Relaxed structures: NbPF

In NbPF, every Nb atom was replaced by V or Ta. Each began in the structure of NbPF, and the atoms and the lattice relaxed within its symmetry.

VPF (Cmmm), spin-polarized, not the ground state, unstable to distortion according to a learned potential, relaxed in PBEsol (VASP):
{"group": "Cmmm", "cell": {"a": 6.903, "b": 8.461, "c": 2.911}, "sites": [["F", "4h", 0.198, 0, 0.5], ["P", "4i", 0, 0.2874, 0], ["V", "2a", 0, 0, 0], ["V", "2c", 0, 0.5, 0.5]]}

VPF (Cmmm), held on the lattice of NbPF, spin-polarized, relaxed in PBEsol (VASP):
{"group": "Cmmm", "cell": {"a": 7.689, "b": 9.213, "c": 2.7}, "sites": [["F", "4h", 0.1935, 0, 0.5], ["P", "4i", 0, 0.2881, 0], ["V", "2a", 0, 0, 0], ["V", "2c", 0, 0.5, 0.5]]}
